Relaxed structures: TlIrCrO6

In TlIrCrO6, every Ir atom was replaced by Co, Ru or Rh. Each began in the structure of TlIrCrO6, and the atoms and the lattice relaxed within its symmetry.

TlIrCrO6 (P312), spin-polarized, relaxed in SOGGA (VASP) (doubtful):
{"group": "P312", "cell": {"a": 5.076, "c": 4.735}, "sites": [["Cr", "1d", "1/3", "2/3", 0.5], ["Ir", "1f", "2/3", "1/3", 0.5], ["O", "6l", 0.011, 0.3772, 0.7206], ["Tl", "1a", 0, 0, 0]]}

TlCoCrO6 (P312), relaxed in PBEsol (Quantum ESPRESSO):
{"group": "P312", "cell": {"a": 4.887, "c": 4.698}, "sites": [["Co", "1f", "2/3", "1/3", 0.5], ["Cr", "1d", "1/3", "2/3", 0.5], ["O", "6l", 0.0023, 0.3812, 0.7154], ["Tl", "1a", 0, 0, 0]]}

TlCoCrO6 (P312), relaxed in SOGGA (VASP):
{"group": "P312", "cell": {"a": 4.878, "c": 4.683}, "sites": [["Co", "1f", "2/3", "1/3", 0.5], ["Cr", "1d", "1/3", "2/3", 0.5], ["O", "6l", 0.002, 0.381, 0.7159], ["Tl", "1a", 0, 0, 0]]}

TlRuCrO6 (P312), spin-polarized, relaxed in PBEsol (Quantum ESPRESSO) (doubtful):
{"group": "P312", "cell": {"a": 5.06, "c": 4.755}, "sites": [["Cr", "1d", "1/3", "2/3", 0.5], ["O", "6l", 0.0073, 0.3797, 0.7186], ["Ru", "1f", "2/3", "1/3", 0.5], ["Tl", "1a", 0, 0, 0]]}

TlRuCrO6 (P312), spin-polarized, relaxed in SOGGA (VASP) (doubtful):
{"group": "P312", "cell": {"a": 5.048, "c": 4.729}, "sites": [["Cr", "1d", "1/3", "2/3", 0.5], ["O", "6l", 0.0071, 0.3786, 0.7198], ["Ru", "1f", "2/3", "1/3", 0.5], ["Tl", "1a", 0, 0, 0]]}

TlRhCrO6 (P312), spin-polarized, relaxed in PBEsol (Quantum ESPRESSO):
{"group": "P312", "cell": {"a": 5.061, "c": 4.682}, "sites": [["Cr", "1d", "1/3", "2/3", 0.5], ["O", "6l", 0.0154, 0.3811, 0.7211], ["Rh", "1f", "2/3", "1/3", 0.5], ["Tl", "1a", 0, 0, 0]]}

TlRhCrO6 (P312), spin-polarized, relaxed in SOGGA (VASP):
{"group": "P312", "cell": {"a": 5.044, "c": 4.669}, "sites": [["Cr", "1d", "1/3", "2/3", 0.5], ["O", "6l", 0.0142, 0.3803, 0.7214], ["Rh", "1f", "2/3", "1/3", 0.5], ["Tl", "1a", 0, 0, 0]]}

TlCoCrO6 (P312), held on the lattice of TlIrCrO6, relaxed in r2SCAN (VASP) (doubtful: the cells may be in different spin or electronic states, so their differences needn't come from the stated change):
{"group": "P312", "cell": {"a": 5.108, "c": 4.737}, "sites": [["Co", "1f", "2/3", "1/3", 0.5], ["Cr", "1d", "1/3", "2/3", 0.5], ["O", "6l", 0.0048, 0.3841, 0.7099], ["Tl", "1a", 0, 0, 0]]}

TlCoCrO6 (P312), held on the lattice of TlIrCrO6, relaxed in PBEsol (Quantum ESPRESSO):
{"group": "P312", "cell": {"a": 5.083, "c": 4.751}, "sites": [["Co", "1f", "2/3", "1/3", 0.5], ["Cr", "1d", "1/3", "2/3", 0.5], ["O", "6l", 0.0033, 0.3874, 0.7083], ["Tl", "1a", 0, 0, 0]]}

TlCoCrO6 (P312), held on the lattice of TlIrCrO6, relaxed in SOGGA (VASP):
{"group": "P312", "cell": {"a": 5.076, "c": 4.734}, "sites": [["Co", "1f", "2/3", "1/3", 0.5], ["Cr", "1d", "1/3", "2/3", 0.5], ["O", "6l", 0.0031, 0.3871, 0.7087], ["Tl", "1a", 0, 0, 0]]}
